Crystal record: Mg2ScN (R-3m)

This crystal was derived from Mg2InN (R-3m) by replacing In by Sc.

r2SCAN: meta-GGA DFT (our DFT code), gave the structure
HSE06: hybrid DFT (our DFT code), relaxed for itself
PBEsol: plane-wave DFT (our DFT code), relaxed for itself
RPA@r2SCAN: random-phase approximation (VASP), at the r2SCAN geometry

Computing times, on virtual CPUs of a shared AMD EPYC server
Method | k-points | One run
r2SCAN (our DFT code) | 12×12×12 | 43 s on 1 CPU
PBEsol (our DFT code) | 12×12×12 | 28 s on 1 CPU
r2SCAN+SOC (our DFT code) | 12×12×12 | 1.9 min on 1 CPU
HSE06 (our DFT code) | 11×11×11 | 74 s on 8 CPUs
RPA@r2SCAN (VASP) | n/a | not given
One run is the wall time to compute the 4-atom cell from scratch, at fixed geometry with those k-points, plus any analysis of its bands, orbitals and charges, which differs between methods. The RPA's time for a cell covers about twenty starts of its program, on the primitive cell and several k-meshes, which count as one run.

The RPA's numerical error is about 5 meV per atom in a crystal with a clear gap and 15 in one without, or at times three times that, so it doesn't resolve smaller differences.

Formation energy (eV/atom): r2SCAN gives −0.380, HSE06 gives −0.301, PBEsol gives −0.328, RPA@r2SCAN gives −0.375
Volume per atom (Å³): r2SCAN gives 17.57, HSE06 gives 17.66, PBEsol gives 17.30
Bulk modulus (GPa): r2SCAN gives 63, HSE06 gives 64, PBEsol gives 62
Shear modulus (GPa): r2SCAN gives 26, HSE06 gives 30, PBEsol gives 26
Debye temperature from elasticity (K): r2SCAN gives 408, HSE06 gives 443, PBEsol gives 412
Highest TO phonon at Γ (cm⁻¹): HSE06 gives 487, PBEsol gives 487

It has no band gap in r2SCAN. It has none in HSE06 either. Local-orbital LDA in the program SIESTA disagrees on the formation energy, giving −0.542 eV/atom.

At 0 K, PBEsol finds no imaginary vibration at the zone centre.

data_Mg2ScN
_symmetry_space_group_name_H-M 'R-3m'
_symmetry_Int_Tables_number 166
_cell_length_a 3.206
_cell_length_b 3.206
_cell_length_c 23.694
_cell_angle_alpha 90
_cell_angle_beta 90
_cell_angle_gamma 120
loop_
_atom_site_label
_atom_site_fract_x
_atom_site_fract_y
_atom_site_fract_z
N1 0 0 0.5
Mg1 0 0 0.2106
Sc1 0 0 0

Mg has 3 N at 2.12 Å.